Orthorhombic FeGaZn from first principles

This crystal was modelled from FeGaAl (Pmmm) by replacing Al by Zn.

Method
The geometry is from PBEsol (VASP, 450 eV cutoff) under symmetry constraints. Single-point runs followed with rMS-RPBEl (VASP). Values from the machine-learned potential MACE-MPA-0 and r2SCAN (GPAW) follow a separate relaxation.

Computing times, on virtual CPUs of a shared Intel Xeon server
Method | k-points | One run
PBEsol (VASP) | 15×10×10 | not given
rMS-RPBEl (VASP) | 15×10×10 | not given
r2SCAN (GPAW) | 15×10×10 | 2.7 min on 8 CPUs
MACE-MPA-0 | n/a | under 1 s on 1 CPU
One run is the wall time to compute the 3-atom cell from scratch, at fixed geometry with those k-points, plus any analysis of its bands, orbitals and charges, which differs between methods.

The Fermi velocity is from interpolated bands, which at times puts it 10 to 20% too low. rMS-RPBEl is a regularised meta-GGA “made simple”, meant for molecules on metals. The density of states is a broadened average over interpolated bands, and can be 20% or more from the value at the Fermi level itself. Bulk FeGaZn was computed with parallel spins. At its relaxed geometry under PBEsol, the lower of two antiparallel starts ends within 15 meV per magnetic atom, so the true order is left open.

Structure
The crystal is orthorhombic (Pmmm). Its primitive cell in extended XYZ format, in Å:
3
Lattice="2.5583 0 0 0 4.0931 0 0 0 4.232" pbc="T T T"
Zn 1.279 0 2.116
Fe 0 0 0
Ga 1.279 2.047 0

Stability
At 0 K, MACE-MPA-0 finds no imaginary vibration in a supercell of 48 atoms.

Properties
Property | PBEsol | MACE-MPA-0 | rMS-RPBEl | r2SCAN
Formation energy (eV/atom) | −0.103 | −0.084 | n/a | n/a
Spin moment per atom (μB) | 0.33 | n/a | 0.49 | 0.65
Volume per atom (Å³) | 14.77 | 15.84 | n/a | n/a
Bulk modulus (GPa) | n/a | 107 | n/a | n/a
Density of states at E_F (states/eV per atom) | 0.52 | n/a | 0.57 | 0.38
Mean Fermi velocity (10⁵ m/s) | 4.2 | n/a | 4.3 | 6.4

It has no band gap in PBEsol, and the states at the Fermi level are mainly Fe d.